Orthorhombic IrV2NbO8 from first principles

This crystal was derived from TiV2NbO8 (Cmmm; itself made from VO2 by substitution) by replacing Ti by Ir.

We optimised the atoms and lattice with plane-wave PBEsol in VASP, keeping the symmetry. For comparison we relaxed it with the machine-learned potential SevenNet-0.

Computing times, on virtual CPUs of a shared server
Method | k-points | One run
PBEsol (VASP) | 7×7×6 | 3.1 min on 8 CPUs
SevenNet-0 | n/a | under 1 s on 1 CPU
One run is the wall time to compute the 12-atom cell from scratch, at fixed geometry with those k-points, plus any analysis of its bands, orbitals and charges, which differs between methods.

A machine-learned potential finds that this structure, once disturbed, distorts and gains at least 19 meV per atom. The density of states is a broadened average over interpolated bands, and can be 20% or more from the value at the Fermi level itself. PBEsol often misses the gap of magnetic compounds like this one. The spins were started parallel, and another order may lie lower.

Orthorhombic, Cmmm (No. 65), with a = 6.575 Å, b = 6.675 Å, c = 5.666 Å
O 8n (0, 0.286, 0.254), 4g (0.200, 0, 0), 4h (0.196, 0, 1/2)
Ir 2b (0, 1/2, 0)
V 4k (0, 0, 0.235)
Nb 2c (0, 1/2, 1/2)

Property | Method and value
Formation energy (eV/atom) | PBEsol gives −2.174
Spin moment per atom (μB) | PBEsol gives 0.09
Volume per atom (Å³) | PBEsol gives 10.36, SevenNet-0 gives 11.10
Density of states within 0.4 eV of E_F (states/eV per atom) | PBEsol gives 0.34

It has no band gap in PBEsol, and the states at the Fermi level are mainly V d.

At 0 K, SevenNet-0 finds almost no stiffness against one strain.